Computed properties of Na6NI3 (Fm-3m)

This crystal was modelled from Tl6NI3 (Fm-3m; itself made from Li6NBr3 by substitution) by replacing Tl by Na.

The geometry is from PBEsol (VASP, 520 eV cutoff) under symmetry constraints. Single-point runs followed with the hybrid HSE06 (VASP). Values from the machine-learned potential PET-MAD-S 1.6 follow a separate relaxation.

Computing times, on virtual CPUs of a shared server
Method | k-points | One run
PBEsol (VASP) | 4×4×4 | 1.7 min on 1 CPU
HSE06 (VASP) | 2×2×2 | 5.6 min on 1 CPU
PET-MAD-S 1.6 | n/a | under 1 s on 1 CPU
One run is the wall time to compute the 10-atom cell from scratch, at fixed geometry with those k-points, plus any analysis of its bands, orbitals and charges, which differs between methods.

A machine-learned potential finds that this structure, once disturbed, distorts and gains at least 26 meV per atom. Spin-orbit coupling is left out of the properties listed below, though the crystal holds I. The formation energy's elemental references include the I2 molecule.

The crystal is cubic, Fm-3m (No. 225), with a = 10.619 Å. Its sites are N 4b (0, 0, 1/2); I 8c (1/4, 1/4, 1/4), 4a (0, 0, 0); Na 24e (0, 0, 0.2854). Na has 5 I at 3.03 to 3.77 and 1 N at 2.28 Å.

Property | Method and value
Band gap (eV) | PBEsol gives 0.59, HSE06 gives 1.42
Formation energy (eV/atom) | PBEsol gives −0.744, PET-MAD-S 1.6 gives −0.879
Volume per atom (Å³) | PBEsol gives 29.94, PET-MAD-S 1.6 gives 30.35
Harmonic-mean electron mass (m_e) | PBEsol gives 0.196
Harmonic-mean hole mass (m_e) | PBEsol gives 3.66

In PBEsol the gap is indirect; the valence edge is mainly N p.

At 0 K, PET-MAD-S 1.6 finds it unstable, with imaginary vibration at the zone centre (down to 67i cm⁻¹).